Relaxed structures: Si5C4Ge

In Si5C4Ge, every Si atom was replaced by Sn or Pb. Each began in the structure of Si5C4Ge, and the atoms and the lattice relaxed within its symmetry.

Si5C4Ge (P3m1), unstable to distortion according to a learned potential, relaxed in PBEsol (VASP):
{"group": "P3m1", "cell": {"a": 3.051, "c": 14.852}, "sites": [["C", "1b", "1/3", "2/3", 0.5949], ["C", "1b", "1/3", "2/3", 0.935], ["C", "1c", "2/3", "1/3", 0.1048], ["C", "1c", "2/3", "1/3", 0.7647], ["Ge", "1a", 0, 0, 0.3158], ["Si", "1a", 0, 0, 0.1477], ["Si", "1b", "1/3", "2/3", 0.4657], ["Si", "1b", "1/3", "2/3", 0.8073], ["Si", "1c", "2/3", "1/3", 0.6368], ["Si", "1c", "2/3", "1/3", 0.9773]]}

Si5C4Ge (P3m1), unstable to distortion according to a learned potential, relaxed in LDA (CP2K):
{"group": "P3m1", "cell": {"a": 3.015, "c": 15.323}, "sites": [["C", "1b", "1/3", "2/3", 0.605], ["C", "1b", "1/3", "2/3", 0.9326], ["C", "1c", "2/3", "1/3", 0.0958], ["C", "1c", "2/3", "1/3", 0.7688], ["Ge", "1a", 0, 0, 0.2985], ["Si", "1a", 0, 0, 0.1372], ["Si", "1b", "1/3", "2/3", 0.4819], ["Si", "1b", "1/3", "2/3", 0.8103], ["Si", "1c", "2/3", "1/3", 0.6463], ["Si", "1c", "2/3", "1/3", 0.9737]]}

Sn5C4Ge (P3m1), unstable to distortion according to a learned potential, relaxed in PBEsol (VASP):
{"group": "P3m1", "cell": {"a": 3.505, "c": 17.24}, "sites": [["C", "1b", "1/3", "2/3", 0.5951], ["C", "1b", "1/3", "2/3", 0.9346], ["C", "1c", "2/3", "1/3", 0.1041], ["C", "1c", "2/3", "1/3", 0.7651], ["Ge", "1a", 0, 0, 0.3101], ["Sn", "1a", 0, 0, 0.1503], ["Sn", "1b", "1/3", "2/3", 0.466], ["Sn", "1b", "1/3", "2/3", 0.8082], ["Sn", "1c", "2/3", "1/3", 0.6379], ["Sn", "1c", "2/3", "1/3", 0.9785]]}

Sn5C4Ge (P3m1), unstable to distortion according to a learned potential, relaxed in LDA (CP2K):
{"group": "P3m1", "cell": {"a": 3.456, "c": 17.059}, "sites": [["C", "1b", "1/3", "2/3", 0.5969], ["C", "1b", "1/3", "2/3", 0.9347], ["C", "1c", "2/3", "1/3", 0.1031], ["C", "1c", "2/3", "1/3", 0.7659], ["Ge", "1a", 0, 0, 0.3072], ["Sn", "1a", 0, 0, 0.1483], ["Sn", "1b", "1/3", "2/3", 0.4682], ["Sn", "1b", "1/3", "2/3", 0.8086], ["Sn", "1c", "2/3", "1/3", 0.6392], ["Sn", "1c", "2/3", "1/3", 0.9779]]}

Pb5C4Ge (P3m1), unstable to distortion according to a learned potential, relaxed in PBEsol (VASP):
{"group": "P3m1", "cell": {"a": 3.816, "c": 16.398}, "sites": [["C", "1b", "1/3", "2/3", 0.5712], ["C", "1b", "1/3", "2/3", 0.9425], ["C", "1c", "2/3", "1/3", 0.1273], ["C", "1c", "2/3", "1/3", 0.7576], ["Ge", "1a", 0, 0, 0.3419], ["Pb", "1a", 0, 0, 0.1709], ["Pb", "1b", "1/3", "2/3", 0.4332], ["Pb", "1b", "1/3", "2/3", 0.8019], ["Pb", "1c", "2/3", "1/3", 0.6173], ["Pb", "1c", "2/3", "1/3", 0.9861]]}

Pb5C4Ge (P3m1), unstable to distortion according to a learned potential, relaxed in LDA (CP2K):
{"group": "P3m1", "cell": {"a": 3.738, "c": 15.851}, "sites": [["C", "1b", "1/3", "2/3", 0.5692], ["C", "1b", "1/3", "2/3", 0.9434], ["C", "1c", "2/3", "1/3", 0.1296], ["C", "1c", "2/3", "1/3", 0.7566], ["Ge", "1a", 0, 0, 0.344], ["Pb", "1a", 0, 0, 0.1744], ["Pb", "1b", "1/3", "2/3", 0.4285], ["Pb", "1b", "1/3", "2/3", 0.8016], ["Pb", "1c", "2/3", "1/3", 0.6151], ["Pb", "1c", "2/3", "1/3", 0.9877]]}
